Orthorhombic Zn2CdHgS3Se from first principles

Zn2CdHgS3Se was modelled from Cd3HgS3Se (Amm2; itself made from CdS by substitution) by replacing 66.7% of the Cd by Zn in an ordered pattern.

Method
Structure relaxed by HSE06 in a DFT program. Relaxed separately: r2SCAN, the machine-learned potential MACE-MPA-0 and PBEsol.

Computing times, on virtual CPUs of a shared AMD EPYC server
Method | k-points | One run
HSE06 | 6×4×4 | 1.8 min on 2 CPUs
PBEsol | 6×4×4 | 29 s on 1 CPU
r2SCAN | 6×4×4 | 60 s on 1 CPU
MACE-MPA-0 | n/a | under 1 s on 1 CPU
One run is the wall time to compute the 8-atom cell from scratch, at fixed geometry with those k-points, plus any analysis of its bands, orbitals and charges, which differs between methods.

Spin-orbit coupling is left out of the properties listed below, though the crystal holds Hg. The formation energy's elemental references include the S8 molecule.

Properties
Property | HSE06 | r2SCAN | MACE-MPA-0 | PBEsol
Band gap (eV) | 1.57 | 0.98 | n/a | 0.53
Formation energy (eV/atom) | −0.708 | −0.712 | −0.571 | −0.575
Volume per atom (Å³) | 23.49 | 23.24 | 24.12 | 22.73
Bulk modulus (GPa) | n/a | n/a | 55 | 66
Harmonic-mean electron mass (m_e) | n/a | 0.124 | n/a | 0.082
Harmonic-mean hole mass (m_e) | n/a | 0.29 | n/a | 0.20
Shear modulus (GPa) | n/a | n/a | 21 | 23
Debye temperature from elasticity (K) | n/a | n/a | 231 | 238

In HSE06 the gap is direct.

Stability
At 0 K, HSE06 finds no imaginary vibration at the zone centre. Its HSE06 energy of mixing from Cd3HgS3Se and Zn3HgS3Se in the Amm2 structure is +10 meV/atom.

Structure
Orthorhombic, Amm2 (No. 38), with a = 4.020 Å, b = 8.083 Å, c = 11.565 Å
S 4e (1/2, 0.250, 0.1372), 2a (0, 0, 0.3616)
Se 2a (0, 0, 0.8628)
Zn 4d (0, 0.244, 0.2473)
Cd 2b (1/2, 0, 0.0064)
Hg 2b (1/2, 0, 0.5003)

Zn has 3 S at 2.37 to 2.38 and 1 Se at 2.47 Å; Cd has 2 S at 2.52 and 2 Se at 2.61 Å; Hg has 4 S at 2.57 Å.